Pd3Au3Sn2 (Pmm2)

This crystal was built from Pd3Cu3Sn2 (Pmm2; itself made from Cu3Sn by substitution) by replacing Cu by Au.

We optimised the atoms and lattice with plane-wave PBEsol in VASP, keeping the symmetry. For comparison we relaxed it with the machine-learned potential SevenNet-l3i5.

Computing times, on virtual CPUs of a shared server
Method | k-points | One run
PBEsol (VASP) | 9×7×8 | 2.4 min on 2 CPUs
SCAN (VASP) | 9×7×8 | 3.8 min on 8 CPUs
SevenNet-l3i5 | n/a | under 1 s on 1 CPU
One run is the wall time to compute the 8-atom cell from scratch, at fixed geometry with those k-points, plus any analysis of its bands, orbitals and charges, which differs between methods.

The density of states is a broadened average over interpolated bands, and can be 20% or more from the value at the Fermi level itself.

{"space_group": "Pmm2 (No. 25)", "abc_angstrom": [4.648, 5.876, 4.961], "angles": [90, 90, 90], "sites": [["Au", "1c", 0.5, 0, 0.3271], ["Au", "2g", 0, 0.2559, 0.1623], ["Pd", "2h", 0.5, 0.2488, 0.8285], ["Pd", "1b", 0, 0.5, 0.6623], ["Sn", "1d", 0.5, 0.5, 0.3445], ["Sn", "1a", 0, 0, 0.6846]]}

Method | Formation energy (eV/atom) | Volume per atom (Å³) | Bulk modulus (GPa) | Density of states at E_F (states/eV per atom)
PBEsol | −0.294 | 16.94 | n/a | 0.40
SevenNet-l3i5 | −0.280 | 17.99 | 114 | n/a

It has no band gap in PBEsol.

At 0 K, SevenNet-l3i5 finds a vibration that is very soft or unstable.